Relaxed structures: Hf3ZrSe8

Sheets with different numbers of (100) layers were taken from layered Hf3ZrSe8, stacked as in the bulk. Indices refer to the conventional cell of the ordered crystal (P2/m). On the hexagonal axes of the simpler crystal in which Zr and Hf aren't told apart, (100) is of the type {0001}. Each sheet stands free in vacuum, and its atoms and in-plane lattice relaxed.

Hf3ZrSe8 (P2/m), relaxed in PBE+D3(BJ) (VASP):
{"group": "P2/m", "cell": {"a": 6.07, "b": 7.445, "c": 6.438, "beta": 90.03}, "sites": [["Hf", "1c", 0, 0, 0.5], ["Hf", "2i", 0, 0.2499, 0], ["Se", "2m", 0.2607, 0, 0.167], ["Se", "2n", 0.262, 0.5, 0.1639], ["Se", "4o", 0.262, 0.2482, 0.6679], ["Zr", "1f", 0, 0.5, 0.5]]}

A sheet of Hf3ZrSe8 (P2/m), 1 layer, relaxed in PBE+D3(BJ) (VASP):
12
Lattice="7.4873 0 0 0 6.4623 0 0 0 16.1802" pbc="T T F"
Se 0 1.078 6.51
Se 3.744 1.057 6.504
Se 1.858 4.315 6.504
Se 5.63 4.315 6.504
Hf 1.87 0 8.09
Hf 5.617 0 8.09
Hf 0 3.231 8.09
Zr 3.744 3.231 8.09
Se 1.858 2.148 9.676
Se 5.63 2.148 9.676
Se 0 5.384 9.67
Se 3.744 5.406 9.676

A sheet of Hf3ZrSe8 (P2/m), 2 layers, relaxed in PBE+D3(BJ) (VASP):
24
Lattice="7.4721 0 0 0 6.4486 0 0 0 22.2503" pbc="T T F"
Se 0 1.076 6.497
Se 3.736 1.055 6.491
Se 1.855 4.304 6.491
Se 5.617 4.304 6.491
Hf 1.867 0 8.079
Hf 5.606 0 8.079
Hf 0 3.225 8.08
Zr 3.736 3.224 8.087
Se 1.853 2.142 9.667
Se 5.619 2.142 9.667
Se 0 5.373 9.659
Se 3.736 5.394 9.667
Se 0 1.078 12.591
Se 3.736 1.057 12.583
Se 1.853 4.309 12.583
Se 5.619 4.309 12.583
Hf 1.867 0.003 14.172
Hf 5.606 0.003 14.172
Hf 0 3.226 14.171
Zr 3.736 3.228 14.164
Se 1.855 2.147 15.759
Se 5.617 2.147 15.759
Se 0 5.375 15.754
Se 3.736 5.396 15.759
